Relaxed structures: Ti2AlN

Superlattices of Ti2AlN and Ti2AlC were built with (0001) interfaces. Each has n planes of N and then n of C, and n was varied. Indices refer to the conventional cell of the ordered crystal (P63/mmc). Each stands free: its atoms and lattice relaxed, so the two kinds of layer share one in-plane lattice. The two pure crystals are given unstrained, in the same structure.

Ti2AlN (P63/mmc), relaxed in LDA (CP2K):
{"group": "P6_3/mmc", "cell": {"a": 2.941, "c": 13.383}, "sites": [["Al", "2d", "1/3", "2/3", 0.75], ["N", "2a", 0, 0, 0], ["Ti", "4f", "1/3", "2/3", 0.0854]]}

Ti4Al2CN (P-3m1), 1 + 1 superlattice, relaxed in PBE (VASP):
{"group": "P-3m1", "cell": {"a": 3.034, "c": 13.666}, "sites": [["Al", "2d", "1/3", "2/3", 0.7482], ["C", "1a", 0, 0, 0], ["N", "1b", 0, 0, 0.5], ["Ti", "2d", "1/3", "2/3", 0.0848], ["Ti", "2d", "1/3", "2/3", 0.4163]]}

Ti4Al2CN (P-3m1), 1 + 1 superlattice, relaxed in LDA (CP2K):
{"group": "P-3m1", "cell": {"a": 2.98, "c": 13.404}, "sites": [["Al", "2d", "1/3", "2/3", 0.7482], ["C", "1a", 0, 0, 0], ["N", "1b", 0, 0, 0.5], ["Ti", "2d", "1/3", "2/3", 0.0852], ["Ti", "2d", "1/3", "2/3", 0.4163]]}

Ti4Al2CN (P-6m2), 2 + 2 superlattice, relaxed in PBE (VASP):
{"group": "P-6m2", "cell": {"a": 3.034, "c": 27.324}, "sites": [["Al", "1e", "2/3", "1/3", 0], ["Al", "1f", "2/3", "1/3", 0.5], ["Al", "2h", "1/3", "2/3", 0.2522], ["C", "2g", 0, 0, 0.1263], ["N", "2g", 0, 0, 0.3761], ["Ti", "2h", "1/3", "2/3", 0.0841], ["Ti", "2h", "1/3", "2/3", 0.4184], ["Ti", "2i", "2/3", "1/3", 0.1687], ["Ti", "2i", "2/3", "1/3", 0.3344]]}

Ti4Al2CN (P-6m2), 2 + 2 superlattice, relaxed in LDA (CP2K):
{"group": "P-6m2", "cell": {"a": 2.979, "c": 26.812}, "sites": [["Al", "1e", "2/3", "1/3", 0], ["Al", "1f", "2/3", "1/3", 0.5], ["Al", "2h", "1/3", "2/3", 0.2522], ["C", "2g", 0, 0, 0.1263], ["N", "2g", 0, 0, 0.3762], ["Ti", "2h", "1/3", "2/3", 0.0839], ["Ti", "2h", "1/3", "2/3", 0.4184], ["Ti", "2i", "2/3", "1/3", 0.169], ["Ti", "2i", "2/3", "1/3", 0.3344]]}
